Relaxed structures: LiBr

In LiBr at 3 GPa, every Li atom was replaced by Na, Cu or Ag. Each began in the structure of LiBr, and the atoms and the lattice relaxed at 3 GPa within its symmetry.

NaBr (P63/mmc), at 3 GPa, relaxed in PBEsol (VASP):
{"group": "P6_3/mmc", "cell": {"a": 4.767, "c": 5.679}, "sites": [["Br", "2d", "1/3", "2/3", 0.75], ["Na", "2c", "1/3", "2/3", 0.25]]}

CuBr (P63mc), at 3 GPa, relaxed in PBEsol (VASP):
{"group": "P6_3mc", "cell": {"a": 3.868, "c": 6.42}, "sites": [["Br", "2b", "1/3", "2/3", 0.0027], ["Cu", "2b", "1/3", "2/3", 0.3723]]}

AgBr (P63mc), at 3 GPa, relaxed in PBEsol (VASP):
{"group": "P6_3mc", "cell": {"a": 4.327, "c": 6.634}, "sites": [["Ag", "2b", "1/3", "2/3", 0.3862], ["Br", "2b", "1/3", "2/3", 0.9888]]}
